Relaxed structures: Ba2GaTe4

In Ba2GaTe4, every Ba atom was replaced by Ca or Sr. Each began in the structure of Ba2GaTe4, and the atoms and the lattice relaxed within its symmetry.

Ba2GaTe4 (P21/m), relaxed in PBEsol (GPAW) (doubtful: the result may have an error that comes from the set-up or the analysis):
{"group": "P2_1/m", "cell": {"a": 8.002, "b": 6.662, "c": 9.766, "beta": 107.74}, "sites": [["Ba", "2e", 0.2289, 0.75, 0.43], ["Ba", "2e", 0.2578, 0.75, 0.942], ["Ga", "2e", 0.2416, 0.25, 0.188], ["Te", "2e", 0.0788, 0.25, 0.3808], ["Te", "2e", 0.0955, 0.25, 0.9132], ["Te", "4f", 0.4915, 0.0102, 0.7378]]}

Ca2GaTe4 (P21/m), relaxed in PBEsol (GPAW) (doubtful: the result may have an error that comes from the set-up or the analysis):
{"group": "P2_1/m", "cell": {"a": 7.728, "b": 6.268, "c": 8.841, "beta": 106.42}, "sites": [["Ca", "2e", 0.23, 0.75, 0.9273], ["Ca", "2e", 0.2574, 0.75, 0.4446], ["Ga", "2e", 0.2163, 0.25, 0.1769], ["Te", "2e", 0.0712, 0.25, 0.8747], ["Te", "2e", 0.0847, 0.25, 0.4144], ["Te", "4f", 0.4926, 0.0075, 0.7541]]}

Ca2GaTe4 (P21/m), held on the lattice of Ba2GaTe4, relaxed in r2SCAN (VASP) (doubtful: the result may have an error that comes from the set-up or the analysis):
{"group": "P2_1/m", "cell": {"a": 8.173, "b": 6.791, "c": 9.889, "beta": 107.49}, "sites": [["Ca", "2e", 0.2137, 0.75, 0.931], ["Ca", "2e", 0.2689, 0.75, 0.4475], ["Ga", "2e", 0.2397, 0.25, 0.1904], ["Te", "2e", 0.0702, 0.25, 0.3754], ["Te", "2e", 0.0883, 0.25, 0.9191], ["Te", "4f", 0.4994, 0.5085, 0.2617]]}

Ca2GaTe4 (P21/m), held on the lattice of Ba2GaTe4, relaxed in PBEsol (GPAW) (doubtful: the result may have an error that comes from the set-up or the analysis):
{"group": "P2_1/m", "cell": {"a": 8.002, "b": 6.662, "c": 9.767, "beta": 107.74}, "sites": [["Ca", "2e", 0.2227, 0.75, 0.9293], ["Ca", "2e", 0.2625, 0.75, 0.4416], ["Ga", "2e", 0.2363, 0.25, 0.186], ["Te", "2e", 0.072, 0.25, 0.3791], ["Te", "2e", 0.0787, 0.25, 0.9108], ["Te", "4f", 0.4945, 0.0091, 0.7407]]}
